KNaSn2Cl6 (R3)

The starting structure is a calculated one from the Alexandria database (agm004958523).

The geometry is from r2SCAN (our DFT code, 500 eV cutoff) under symmetry constraints. Single-point runs followed with the hybrid HSE06 (VASP). Values from PBEsol (our DFT code) and the machine-learned potential PET-MAD-S 1.6 follow a separate relaxation.

Computing times, on virtual CPUs of a shared AMD EPYC server
Method | k-points | One run
r2SCAN (our DFT code) | 5×5×5 | 1.8 min on 1 CPU
PBEsol (our DFT code) | 5×5×5 | 42 s on 1 CPU
rSCAN (VASP) | 5×5×5 | not given
B3PW91 (VASP) | 3×3×3 | not given
HSE06 (VASP) | 3×3×3 | not given
PET-MAD-S 1.6 | n/a | under 1 s on 1 CPU
One run is the wall time to compute the 10-atom cell from scratch, at fixed geometry with those k-points, plus any analysis of its bands, orbitals and charges, which differs between methods.

Property | r2SCAN | HSE06 | PBEsol | PET-MAD-S 1.6
Band gap (eV) | 3.65 | 4.13 | 2.52 | n/a
Formation energy (eV/atom) | −1.548 | n/a | −1.407 | −1.558
Volume per atom (Å³) | 32.30 | n/a | 30.10 | 32.29
Mean static permittivity | 7.2 | n/a | 17.9 | n/a
Bulk modulus (GPa) | n/a | n/a | 13 | 8
Harmonic-mean electron mass (m_e) | 0.970 | n/a | 0.774 | n/a
Harmonic-mean hole mass (m_e) | 1.23 | n/a | 0.65 | n/a
Mean electronic permittivity | 3.00 | n/a | 3.78 | n/a

In r2SCAN the valence edge is mainly Cl p and Sn s; the conduction edge is mainly Sn p. Local-orbital PBEsol in the program SIESTA disagrees on the harmonic-mean electron mass, giving 1.604 m_e.

At 0 K, r2SCAN finds no imaginary vibration at the zone centre, though PET-MAD-S 1.6 finds a vibration that is very soft or unstable.

Trigonal, R3 (No. 146, hexagonal axes), with a = 7.695 Å, c = 18.900 Å
Na 3a (0, 0, 0.4862)
Cl 9b (0.0636, 0.6508, 0.0420), 9b (0.4120, 0.0411, 0.2117)
K 3a (0, 0, 0.0044)
Sn 3a (0, 0, 0.2903), 3a (0, 0, 0.7979)

K has 6 Cl at 3.05 to 3.19 Å; Na has 6 Cl at 2.86 to 2.91 Å; Sn has 3 Cl at 2.58 to 2.61 Å.